Ge5SnS4Se2 (P-3m1)

This crystal was built from Pb5SnS4Se2 (P-3m1; itself made from PbS by substitution) by replacing Pb by Ge.

Method
r2SCAN: meta-GGA DFT, gave the structure
HISS: hybrid DFT, relaxed for itself
PBEsol: plane-wave DFT, relaxed for itself
PET-OMAD-S: machine-learned potential, relaxed for itself

Computing times, on virtual CPUs of a shared Intel Xeon server
Method | k-points | One run
r2SCAN | 9×9×2 | 1.9 min on 2 CPUs
PBEsol | 9×9×2 | 1.8 min on 1 CPU
HSE06 | 4×4×1 | 2.2 min on 1 CPU
HISS | 4×4×1 | 2.7 min on 1 CPU
PET-OMAD-S | n/a | under 1 s on 1 CPU
One run is the wall time to compute the 12-atom cell from scratch, at fixed geometry with those k-points, plus any analysis of its bands, orbitals and charges, which differs between methods. Semilocal runs correct the energies, forces and stresses of HSE06 and HISS for a coarse k-mesh, and a single run's time leaves them out.

A machine-learned potential finds that this structure, once disturbed, distorts and gains at least 35 meV per atom. The formation energy's elemental references include the S8 molecule. HISS is a doubly range-separated hybrid on PBE, with exact exchange only at middle range.

Structure
The crystal is trigonal (P-3m1). Its primitive cell in POSCAR format:
Ge5SnS4Se2
1.0
0 -3.3895 1.9569
0 3.3895 1.9569
-19.2268 0 0
S Se Sn Ge
4 2 1 5
Direct
0 0 0.2497
0.6667 0.3333 0.0916
0.3333 0.6667 0.9084
0 0 0.7503
0.6667 0.3333 0.5857
0.3333 0.6667 0.4143
0 0 0
0.6667 0.3333 0.3287
0.3333 0.6667 0.171
0.6667 0.3333 0.829
0.3333 0.6667 0.6713
0 0 0.5

Sn has 6 S at 2.86 Å.

Properties
Property | r2SCAN | HISS | PBEsol | PET-OMAD-S
Band gap (eV) | 0.00 | 0.27 | 0.00 | n/a
Formation energy (eV/atom) | −0.184 | n/a | −0.294 | −0.291
Volume per atom (Å³) | 21.25 | 21.57 | 20.57 | 20.55
Bulk modulus (GPa) | n/a | n/a | 68 | 65
Shear modulus (GPa) | n/a | n/a | 47 | 31
Debye temperature from elasticity (K) | n/a | n/a | 364 | 298

It has no band gap in r2SCAN.

Stability
The polar vibrations of monochalcogenides of Ge, Sn or Pb are sensitive to the pseudopotential, the basis and, with a narrow gap or none, the k-mesh. Under one functional, two programs can differ on them by tens of cm⁻¹, and even on whether the cell is stable, so a difference between methods needn't come from the functional. At 0 K, r2SCAN finds it unstable, with imaginary vibration at the zone centre (down to 130i cm⁻¹).